Relaxed structures: W2Rh9Zn

The amount of Co in W2Rh9Zn was varied, by putting it in place of one Rh atom (site 4 of 4) in cells of 24 and 12 atoms. In each cell the atoms and the lattice relaxed.

Co substituting for Rh (site 4 of 4) in W2Rh9Zn (P4/mmm), 5.56% Co, relaxed in r2SCAN:
24
Lattice="-3.8107 3.8208 0 -3.8107 -3.8208 0 3.8107 0 11.4058" pbc="T T T"
Zn -3.811 -3.804 0.026
Rh -5.68 -1.91 0.027
Rh -1.941 -1.91 0.027
Zn -3.811 -0.017 0.026
Rh -5.716 0 1.931
Rh -1.905 0 1.931
Rh -3.811 1.91 1.937
Co -3.811 -1.91 1.989
W -3.811 -0.028 3.688
W 0 0.028 3.688
Rh -1.941 -1.91 3.803
Rh -1.87 1.91 3.803
Rh -5.716 0 5.692
Rh -1.905 0 5.692
Rh -3.811 1.91 5.678
Rh 0 1.91 5.703
Rh -1.905 -1.91 7.576
Rh -1.906 1.91 7.576
W -3.811 -0.001 7.686
W 0 0.001 7.686
Rh 0 -1.91 9.465
Rh -1.905 0 9.471
Rh 1.905 0 9.471
Rh 0 1.91 9.486

Co substituting for Rh (site 4 of 4) in W2Rh9Zn (P4/mmm), 5.56% Co, relaxed in PBEsol:
24
Lattice="-3.7933 3.8003 0 -3.7933 -3.8003 0 3.7933 0 11.3641" pbc="T T T"
Zn -3.793 -3.785 0.024
Rh -5.654 -1.9 0.026
Rh -1.932 -1.9 0.026
Zn -3.793 -0.015 0.024
Rh -5.69 0 1.922
Rh -1.897 0 1.922
Rh -3.793 1.9 1.926
Co -3.793 -1.9 1.981
W -3.793 -0.028 3.679
W 0 0.028 3.679
Rh -1.924 -1.9 3.788
Rh -1.869 1.9 3.788
Rh -3.793 -1.9 5.679
Rh -5.69 0 5.672
Rh -1.897 0 5.672
Rh -3.793 1.9 5.661
Rh -1.898 -1.9 7.551
Rh -1.895 1.9 7.551
W -3.793 0 7.653
W 0 0 7.653
Rh 0 -1.9 9.431
Rh -1.897 0 9.439
Rh 1.897 0 9.439
Rh 0 1.9 9.454

Co substituting for Rh (site 4 of 4) in W2Rh9Zn (P4/mmm), 5.56% Co, relaxed in r2SCAN+SOC:
24
Lattice="-3.8117 3.8205 0 -3.8117 -3.8205 0 3.8117 0 11.4059" pbc="T T T"
Zn -3.812 -3.804 0.026
Rh -5.682 -1.91 0.028
Rh -1.942 -1.91 0.028
Zn -3.812 -0.017 0.026
Rh -5.718 0 1.93
Rh -1.906 0 1.93
Rh -3.812 1.91 1.936
Co -3.812 -1.91 1.988
W -3.812 -0.028 3.689
W 0 0.028 3.689
Rh -1.94 -1.91 3.802
Rh -1.871 1.91 3.802
Rh -5.718 0 5.692
Rh -1.906 0 5.692
Rh -3.812 1.91 5.678
Rh 0 1.91 5.703
Rh -1.906 -1.91 7.577
Rh -1.906 1.91 7.577
W -3.812 -0.001 7.686
W 0 0.001 7.686
Rh 0 -1.91 9.465
Rh -1.906 0 9.472
Rh 1.906 0 9.472
Rh 0 1.91 9.487

Co substituting for Rh (site 4 of 4) in W2Rh9Zn (P4/mmm), 5.56% Co, relaxed in HSE06:
24
Lattice="-3.794 3.8066 0 -3.794 -3.8066 0 3.794 0 11.3637" pbc="T T T"
Zn -3.794 -3.785 0.026
Rh -5.668 -1.903 0.025
Rh -1.92 -1.903 0.025
Zn -3.794 -0.022 0.026
Rh -5.691 0 1.933
Rh -1.897 0 1.933
Rh -3.794 1.903 1.944
Co -3.794 -1.903 1.984
W -3.794 -0.02 3.677
W 0 0.02 3.677
Rh -1.941 -1.903 3.792
Rh -1.853 1.903 3.792
Rh -3.794 1.903 5.649
Rh -5.691 0 5.671
Rh -1.897 0 5.671
Rh 0 1.903 5.683
Rh -1.893 -1.903 7.543
Rh -1.901 1.903 7.543
W -3.794 -0.001 7.669
W 0 0.001 7.669
Rh 0 -1.903 9.425
Rh -1.897 0 9.424
Rh 1.897 0 9.424
Rh 0 1.903 9.436

Co substituting for Rh (site 4 of 4) in W2Rh9Zn (P4/mmm), 11.1% Co, relaxed in r2SCAN:
12
Lattice="3.7926 0 0 0 3.81 0 0 0 11.3705" pbc="T T T"
Zn 0 0 0.05
Rh 1.896 1.905 0.055
Rh 1.896 0 1.91
Co 0 1.905 1.973
W 0 0 3.651
Rh 1.896 1.905 3.764
Rh 1.896 0 5.664
Rh 0 1.905 5.66
Rh 1.896 1.905 7.555
W 0 0 7.659
Rh 1.896 0 9.451
Rh 0 1.905 9.46

Co substituting for Rh (site 4 of 4) in W2Rh9Zn (P4/mmm), 11.1% Co, relaxed in PBEsol:
12
Lattice="3.7765 0 0 0 3.7905 0 0 0 11.3263" pbc="T T T"
Zn 0 0 0.048
Rh 1.888 1.895 0.053
Rh 1.888 0 1.901
Co 0 1.895 1.963
W 0 0 3.641
Rh 1.888 1.895 3.75
Rh 1.888 0 5.643
Rh 0 1.895 5.639
Rh 1.888 1.895 7.528
W 0 0 7.624
Rh 1.888 0 9.417
Rh 0 1.895 9.426

Co substituting for Rh (site 4 of 4) in W2Rh9Zn (P4/mmm), 11.1% Co, relaxed in r2SCAN+SOC:
12
Lattice="3.7929 0 0 0 3.8107 0 0 0 11.3701" pbc="T T T"
Zn 0 0 0.05
Rh 1.896 1.905 0.056
Rh 1.896 0 1.909
Co 0 1.905 1.972
W 0 0 3.652
Rh 1.896 1.905 3.762
Rh 1.896 0 5.663
Rh 0 1.905 5.659
Rh 1.896 1.905 7.555
W 0 0 7.658
Rh 1.896 0 9.452
Rh 0 1.905 9.461

Co substituting for Rh (site 4 of 4) in W2Rh9Zn (P4/mmm), 11.1% Co, relaxed in HSE06:
12
Lattice="3.7761 0 0 0 3.7989 0 0 0 11.323" pbc="T T T"
Zn 0 0 0.05
Rh 1.888 1.899 0.05
Rh 1.888 0 1.91
Co 0 1.899 1.971
W 0 0 3.642
Rh 1.888 1.899 3.753
Rh 1.888 0 5.64
Rh 0 1.899 5.629
Rh 1.888 1.899 7.514
W 0 0 7.643
Rh 1.888 0 9.399
Rh 0 1.899 9.414
